Cubic Li3PSe4 from first principles

Li3PSe4 was built from Li3PS4 (P-43m) by replacing S by Se.

Method
r2SCAN: meta-GGA DFT (VASP), gave the structure
HSE06: hybrid DFT (VASP), relaxed for itself

Computing times, on virtual CPUs of a shared AMD EPYC server
Method | k-points | One run
r2SCAN (VASP) | 4×4×4 | 2.4 min on 1 CPU
MVS (VASP) | 4×4×4 | 2.2 min on 1 CPU
revTPSS (VASP) | 4×4×4 | 3.4 min on 2 CPUs
DD-r2SCANH (VASP) | 2×2×2 | 2.1 min on 1 CPU
HSE06 (VASP) | 3×3×3 | 3.2 min on 4 CPUs
One run is the wall time to compute the 8-atom cell from scratch, at fixed geometry with those k-points, plus any analysis of its bands, orbitals and charges, which differs between methods. One run of DD-r2SCANH (VASP) leaves out the run for its permittivity. Semilocal runs correct the energies, forces and stresses of HSE06 (VASP) for a coarse k-mesh, and a single run's time leaves them out.

The formation energy's elemental references include orthorhombic P. For the thermal conductivity, force constants were fitted to randomly displaced supercells, with k-meshes of their own, for the phonons' Boltzmann equation with three-phonon, four-phonon and isotope scattering. The crystal is perfect, ordered and at its 0 K volume, and conduction and scattering by electrons are left out. With r2SCAN or PBEsol, half of about 90 measured crystals came within a fifth and nine in ten within a factor of 2, not counting the softest and most anharmonic, for which no value is given. Heat that tunnels between modes is added, by Wigner's formula. Where no program gave Born charges under r2SCAN, PBEsol's were used, which in eleven tests changed a value by up to 4%. Where vibrations are sensitive to thermal motion, as here, PBEsol has typically come out a sixth too low. The HSE06 k-mesh is coarse, which can put its gap about 0.05 eV off.

Structure
The crystal is cubic, P-43m (No. 215), with a = 6.248 Å. Its sites are Li 3c (0, 1/2, 1/2); P 1b (1/2, 1/2, 1/2); Se 4e (0.296, 0.296, 0.296).

Properties
Property | Method and value
Band gap (eV) | r2SCAN gives 2.40, HSE06 gives 3.16
Formation energy (eV/atom) | r2SCAN gives −0.911, HSE06 gives −0.903
Volume per atom (Å³) | r2SCAN gives 30.49, HSE06 gives 31.10
Mean lattice thermal conductivity at 300 K (W/(m K)) | r2SCAN gives 1.54

In r2SCAN the gap is indirect; the valence edge is mainly Se p; the conduction edge is mainly Se p and P s. The hybrid DD-r2SCANH in the program VASP disagrees on the band gap, giving 4.38 eV. LDA in the program Quantum ESPRESSO disagrees on the volume per atom, giving 28.09 Å³.

Stability
At 0 K, PBEsol in the program VASP finds no imaginary vibration at the zone centre.